Relaxed structures: HfZrRu2N4

In HfZrRu2N4, every Ru atom was replaced by V, Nb or Mo. Each began in the structure of HfZrRu2N4, and the atoms and the lattice relaxed within its symmetry.

HfZrRu2N4 (P3m1), relaxed in rev-vdW-DF2 (VASP):
{"group": "P3m1", "cell": {"a": 3.181, "c": 11.772}, "sites": [["Hf", "1c", "2/3", "1/3", 0.1185], ["N", "1b", "1/3", "2/3", 0.196], ["N", "1b", "1/3", "2/3", 0.4431], ["N", "1b", "1/3", "2/3", 0.7404], ["N", "1b", "1/3", "2/3", 0.9762], ["Ru", "1a", 0, 0, 0.483], ["Ru", "1c", "2/3", "1/3", 0.6757], ["Zr", "1a", 0, 0, 0.8671]]}

HfZrNb2N4 (P3m1), unstable to distortion according to a learned potential, relaxed in rev-vdW-DF2 (VASP):
{"group": "P3m1", "cell": {"a": 3.173, "c": 12.771}, "sites": [["Hf", "1c", "2/3", "1/3", 0.1121], ["N", "1b", "1/3", "2/3", 0.1836], ["N", "1b", "1/3", "2/3", 0.4192], ["N", "1b", "1/3", "2/3", 0.7669], ["N", "1b", "1/3", "2/3", 0.9801], ["Nb", "1a", 0, 0, 0.4796], ["Nb", "1c", "2/3", "1/3", 0.6783], ["Zr", "1a", 0, 0, 0.8804]]}

HfZrNb2N4 (P3m1), held on the lattice of HfZrRu2N4, relaxed in rev-vdW-DF2 (VASP):
{"group": "P3m1", "cell": {"a": 3.18, "c": 11.774}, "sites": [["Hf", "1c", "2/3", "1/3", 0.1233], ["N", "1b", "1/3", "2/3", 0.2036], ["N", "1b", "1/3", "2/3", 0.3991], ["N", "1b", "1/3", "2/3", 0.7637], ["N", "1b", "1/3", "2/3", 0.9917], ["Nb", "1a", 0, 0, 0.4642], ["Nb", "1c", "2/3", "1/3", 0.6713], ["Zr", "1a", 0, 0, 0.8831]]}
